Relaxed structures: Ca2CrO4

Biaxial strain was applied to Ca2CrO4 in the (001) plane. Positive strain is tensile. Indices refer to the conventional cell of the ordered crystal (I4/mmm). The atoms and the rest of the lattice relaxed, so that the only stress is the imposed one.

Ca2CrO4 (I4/mmm), spin-polarized, unstable to distortion according to a learned potential, relaxed in PBE (VASP):
{"group": "I4/mmm", "cell": {"a": 3.715, "c": 12.08}, "sites": [["Ca", "4e", 0, 0, 0.3522], ["Cr", "2a", 0, 0, 0], ["O", "4c", 0, 0.5, 0], ["O", "4e", 0, 0, 0.164]]}

Ca2CrO4 (I4/mmm), -1.5% biaxial strain in the (001) plane, spin-polarized, relaxed in PBE (VASP):
{"group": "I4/mmm", "cell": {"a": 3.659, "c": 12.203}, "sites": [["Ca", "4e", 0, 0, 0.3513], ["Cr", "2a", 0, 0, 0], ["O", "4c", 0, 0.5, 0], ["O", "4e", 0, 0, 0.1638]]}

Ca2CrO4 (I4/mmm), +1.5% biaxial strain in the (001) plane, spin-polarized, relaxed in PBE (VASP):
{"group": "I4/mmm", "cell": {"a": 3.771, "c": 11.95}, "sites": [["Ca", "4e", 0, 0, 0.3534], ["Cr", "2a", 0, 0, 0], ["O", "4c", 0, 0.5, 0], ["O", "4e", 0, 0, 0.1642]]}

Ca2CrO4 (I4/mmm), +3% biaxial strain in the (001) plane, spin-polarized, relaxed in PBE (VASP):
{"group": "I4/mmm", "cell": {"a": 3.826, "c": 11.809}, "sites": [["Ca", "4e", 0, 0, 0.355], ["Cr", "2a", 0, 0, 0], ["O", "4c", 0, 0.5, 0], ["O", "4e", 0, 0, 0.1643]]}

Ca2CrO4 (I4/mmm), +3% biaxial strain in the (001) plane, other dimensions held, spin-polarized, relaxed in PBE (VASP):
{"group": "I4/mmm", "cell": {"a": 3.826, "c": 12.08}, "sites": [["Ca", "4e", 0, 0, 0.3538], ["Cr", "2a", 0, 0, 0], ["O", "4c", 0, 0.5, 0], ["O", "4e", 0, 0, 0.1633]]}
